Relaxed structures: MgPt3O6

In MgPt3O6, one Mg atom in 6 was replaced by Na or Ca. All runs used one cell of 60 atoms, in which the atoms and the lattice relaxed.

Na substituting for Mg in MgPt3O6 (Cmmm), 1 in 6, relaxed in r2SCAN:
{"group": "C2/m", "cell": {"a": 14.51, "b": 9.972, "c": 9.529, "beta": 102.1}, "sites": [["Mg", "2d", 0, 0.5, 0.5], ["Mg", "4i", 0.165, 0, 0.8349], ["Mg", "4i", 0.1677, 0.5, 0.3349], ["Na", "2a", 0, 0, 0], ["O", "8j", 0.07, 0.128, 0.6405], ["O", "8j", 0.0708, 0.3744, 0.1419], ["O", "8j", 0.0842, 0.3522, 0.4177], ["O", "8j", 0.0885, 0.1585, 0.9112], ["O", "8j", 0.0966, 0.1307, 0.1935], ["O", "8j", 0.0967, 0.3737, 0.6913], ["O", "8j", 0.2365, 0.1274, 0.473], ["O", "8j", 0.2381, 0.3731, 0.9739], ["O", "8j", 0.2499, 0.3522, 0.2522], ["Pt", "2b", 0, 0.5, 0], ["Pt", "2c", 0, 0, 0.5], ["Pt", "4i", 0.1659, 0, 0.3318], ["Pt", "4i", 0.1678, 0.5, 0.8325], ["Pt", "8j", 0.0001, 0.2523, 0.7494], ["Pt", "8j", 0.1668, 0.25, 0.5832], ["Pt", "8j", 0.167, 0.2523, 0.0835]]}

Na substituting for Mg in MgPt3O6 (Cmmm), 1 in 6, relaxed in PBEsol:
{"group": "C2/m", "cell": {"a": 14.491, "b": 9.938, "c": 9.507, "beta": 102.27}, "sites": [["Mg", "2d", 0, 0.5, 0.5], ["Mg", "4i", 0.1649, 0, 0.8347], ["Mg", "4i", 0.1676, 0.5, 0.3348], ["Na", "2a", 0, 0, 0], ["O", "8j", 0.0702, 0.1278, 0.6408], ["O", "8j", 0.0709, 0.3746, 0.1422], ["O", "8j", 0.0842, 0.352, 0.4177], ["O", "8j", 0.0885, 0.1584, 0.9113], ["O", "8j", 0.0965, 0.3738, 0.6911], ["O", "8j", 0.0966, 0.1305, 0.1933], ["O", "8j", 0.2367, 0.1272, 0.4732], ["O", "8j", 0.2382, 0.3732, 0.974], ["O", "8j", 0.2499, 0.3521, 0.2522], ["Pt", "2b", 0, 0.5, 0], ["Pt", "2c", 0, 0, 0.5], ["Pt", "4i", 0.166, 0, 0.3319], ["Pt", "4i", 0.1678, 0.5, 0.8325], ["Pt", "8j", 0.0001, 0.2523, 0.7493], ["Pt", "8j", 0.1668, 0.2499, 0.5832], ["Pt", "8j", 0.167, 0.2523, 0.0836]]}

Ca substituting for Mg in MgPt3O6 (Cmmm), 1 in 6, relaxed in r2SCAN:
{"group": "C2/m", "cell": {"a": 14.628, "b": 9.951, "c": 9.568, "beta": 102.78}, "sites": [["Ca", "2a", 0, 0, 0], ["Mg", "2d", 0, 0.5, 0.5], ["Mg", "4i", 0.1665, 0.5, 0.3346], ["Mg", "4i", 0.1684, 0, 0.83], ["O", "8j", 0.0703, 0.1285, 0.6401], ["O", "8j", 0.0709, 0.374, 0.1422], ["O", "8j", 0.084, 0.3527, 0.4176], ["O", "8j", 0.089, 0.1569, 0.9108], ["O", "8j", 0.0963, 0.3734, 0.6906], ["O", "8j", 0.097, 0.1311, 0.1945], ["O", "8j", 0.237, 0.1277, 0.4742], ["O", "8j", 0.2377, 0.3726, 0.9738], ["O", "8j", 0.2495, 0.3526, 0.2523], ["Pt", "2b", 0, 0.5, 0], ["Pt", "2c", 0, 0, 0.5], ["Pt", "4i", 0.1667, 0, 0.3337], ["Pt", "4i", 0.1671, 0.5, 0.8325], ["Pt", "8j", 0.0001, 0.2527, 0.7481], ["Pt", "8j", 0.1668, 0.2501, 0.5829], ["Pt", "8j", 0.1676, 0.2526, 0.084]]}

Ca substituting for Mg in MgPt3O6 (Cmmm), 1 in 6, relaxed in PBEsol:
{"group": "C2/m", "cell": {"a": 14.605, "b": 9.915, "c": 9.544, "beta": 102.94}, "sites": [["Ca", "2a", 0, 0, 0], ["Mg", "2d", 0, 0.5, 0.5], ["Mg", "4i", 0.1665, 0.5, 0.3346], ["Mg", "4i", 0.1683, 0, 0.8303], ["O", "8j", 0.0704, 0.1282, 0.6404], ["O", "8j", 0.071, 0.3741, 0.1424], ["O", "8j", 0.084, 0.3524, 0.4176], ["O", "8j", 0.0887, 0.1565, 0.9111], ["O", "8j", 0.0963, 0.3735, 0.6905], ["O", "8j", 0.0969, 0.1308, 0.1942], ["O", "8j", 0.2372, 0.1275, 0.4744], ["O", "8j", 0.2378, 0.3728, 0.9741], ["O", "8j", 0.2495, 0.3524, 0.2522], ["Pt", "2b", 0, 0.5, 0], ["Pt", "2c", 0, 0, 0.5], ["Pt", "4i", 0.1667, 0, 0.3337], ["Pt", "4i", 0.1671, 0.5, 0.8325], ["Pt", "8j", 0.0001, 0.2526, 0.7481], ["Pt", "8j", 0.1668, 0.2501, 0.5829], ["Pt", "8j", 0.1675, 0.2525, 0.084]]}
